Relaxed structures: Cu2ZnSnSe4

Biaxial strain was applied to Cu2ZnSnSe4 in the (110) plane. Positive strain is tensile. The atoms and the rest of the lattice relaxed, so that the only stress is the imposed one.

Cu2ZnSnSe4 (I-42m), -0.8% biaxial strain in the (110) plane, relaxed in PBEsol (GPAW):
{"group": "Fmm2", "cell": {"a": 7.948, "b": 8.071, "c": 11.239}, "sites": [["Cu", "8b", 0.25, 0.25, 0.2512], ["Se", "8c", 0, 0.2396, 0.1349], ["Se", "8d", 0.2396, 0, 0.8634], ["Sn", "4a", 0, 0, 0.5006], ["Zn", "4a", 0, 0, 0.0004]]}

Cu2ZnSnSe4 (I-42m), -1.6% biaxial strain in the (110) plane, relaxed in PBEsol (GPAW):
{"group": "Fmm2", "cell": {"a": 7.884, "b": 8.13, "c": 11.148}, "sites": [["Cu", "8b", 0.25, 0.25, 0.2476], ["Se", "8c", 0, 0.2395, 0.8658], ["Se", "8d", 0.2395, 0, 0.1376], ["Sn", "4a", 0, 0, 0.4987], ["Zn", "4a", 0, 0, 0.9993]]}

Cu2ZnSnSe4 (I-42m), -2.4% biaxial strain in the (110) plane, relaxed in PBEsol (GPAW):
{"group": "Fmm2", "cell": {"a": 7.82, "b": 8.191, "c": 11.058}, "sites": [["Cu", "8b", 0.25, 0.25, 0.2464], ["Se", "8c", 0, 0.2394, 0.8665], ["Se", "8d", 0.2394, 0, 0.1387], ["Sn", "4a", 0, 0, 0.498], ["Zn", "4a", 0, 0, 0.9989]]}

Cu2ZnSnSe4 (I-42m), -2.4% biaxial strain in the (110) plane, other dimensions held, relaxed in PBEsol (GPAW):
{"group": "Fmm2", "cell": {"a": 7.82, "b": 8.012, "c": 11.058}, "sites": [["Cu", "8b", 0.25, 0.25, 0.248], ["Se", "8c", 0, 0.2389, 0.8654], ["Se", "8d", 0.2388, 0, 0.1374], ["Sn", "4a", 0, 0, 0.499], ["Zn", "4a", 0, 0, 0.9994]]}
